Relaxed structures: SrNiO2

Films of SrNiO2 with (001) faces were cut to different thicknesses. Each has the bulk's composition, and bare surfaces. The in-plane lattice was held at the bulk's, and all atoms relaxed.

SrNiO2 (Cmcm), spin-polarized, relaxed in PBEsol:
{"group": "Cmcm", "cell": {"a": 3.655, "b": 16.085, "c": 3.701}, "sites": [["Ni", "4c", 0, 0.0647, 0.75], ["O", "4c", 0, 0.0512, 0.25], ["O", "4c", 0, 0.1804, 0.75], ["Sr", "4c", 0, 0.3332, 0.75]]}

The (001) surface of SrNiO2 (Cmcm), 3.7 Å film, spin-polarized, relaxed in PBEsol:
8
Lattice="8.2478 -0.001 0 -0.8092 3.5637 0 0 0 14.8506" pbc="T T F"
O 0.789 0.179 6.311
Sr 2.191 2.371 6.575
O 4.707 2.942 6.741
Ni 6.496 3.349 6.687
O 2.732 0.62 8.11
Ni 0.942 0.214 8.164
Sr 5.248 1.192 8.276
O 6.649 3.383 8.54

The (001) surface of SrNiO2 (Cmcm), 5.6 Å film, spin-polarized, relaxed in PBEsol:
12
Lattice="8.2478 -0.001 0 -0.8092 3.5637 0 0 0 16.7012" pbc="T T F"
O 0.826 0.188 6.492
O 4.679 2.936 6.541
Ni 6.433 3.334 6.451
Sr 2.154 2.363 6.575
Ni 0.937 0.213 8.351
O 2.776 0.63 8.351
Sr 5.293 1.202 8.351
O 6.613 3.375 8.351
Sr 2.154 2.363 10.126
O 0.826 0.188 10.209
O 4.679 2.936 10.16
Ni 6.433 3.334 10.25

The (001) surface of SrNiO2 (Cmcm), 7.4 Å film, spin-polarized, relaxed in PBEsol:
16
Lattice="8.2478 -0.001 0 -0.8092 3.5637 0 0 0 18.5518" pbc="T T F"
Ni 6.379 3.322 6.449
O 0.743 0.169 6.46
Sr 2.148 2.361 6.56
O 4.62 2.923 6.554
O 2.775 0.63 8.211
Ni 0.936 0.213 8.282
Sr 5.248 1.192 8.284
O 6.583 3.368 8.427
O 0.856 0.194 10.125
Sr 2.191 2.371 10.268
O 4.664 2.933 10.341
Ni 6.503 3.35 10.27
O 2.819 0.64 11.998
Sr 5.291 1.201 11.992
Ni 1.059 0.241 12.103
O 6.696 3.394 12.092
